Relaxed structures: In3GaSe3S

Sheets with different numbers of (001) layers were taken from layered In3GaSe3S, stacked as in the bulk. Indices refer to the conventional cell of the ordered crystal (Pm). Each sheet stands free in vacuum, and its atoms and in-plane lattice relaxed.

A sheet of In3GaSe3S (Pm), 1 layer, relaxed in PBE+D3(BJ):
8
Lattice="6.7964 0 0 0 3.9192 0 0 0 18.3772" pbc="T T F"
Se 1.174 1.96 6.476
S 4.48 0 6.781
In 6.793 0 7.788
In 3.376 1.96 7.977
In 0.035 0 10.562
Ga 3.358 1.96 10.626
Se 4.441 0 11.755
Se 1.229 1.96 11.893

A sheet of In3GaSe3S (Pm), 2 layers, relaxed in PBE+D3(BJ):
16
Lattice="6.804 0 0 0 3.9229 0 0 0 26.5268" pbc="T T F"
Se 1.172 1.961 6.473
S 4.493 0 6.768
In 6.802 0 7.788
In 3.386 1.961 7.956
In 0.038 0 10.563
Ga 3.366 1.961 10.602
Se 4.442 0 11.733
Se 1.244 1.961 11.875
Se 5.683 1.961 14.653
S 2.187 0 14.942
In 4.496 0 15.949
In 1.089 1.961 16.139
In 4.54 0 18.722
Ga 1.069 1.961 18.787
Se 2.15 0 19.917
Se 5.739 1.961 20.047

A sheet of In3GaSe3S (Pm), 3 layers, relaxed in PBE+D3(BJ):
24
Lattice="6.8077 0 0 0 3.9247 0 0 0 34.6765" pbc="T T F"
Se 1.172 1.962 6.479
S 4.495 0 6.774
In 6.804 0 7.793
In 3.386 1.962 7.961
In 0.037 0 10.567
Ga 3.367 1.962 10.607
Se 4.443 0 11.736
Se 1.243 1.962 11.878
Se 5.683 1.962 14.649
S 2.197 0 14.928
In 4.501 0 15.95
In 1.096 1.962 16.119
In 4.547 0 18.723
Ga 1.074 1.962 18.763
Se 2.147 0 19.893
Se 5.756 1.962 20.029
Se 3.392 1.962 22.8
S 6.702 0 23.087
In 2.204 0 24.095
In 5.604 1.962 24.284
In 2.248 0 26.867
Ga 5.584 1.962 26.932
Se 6.665 0 28.061
Se 3.448 1.962 28.191
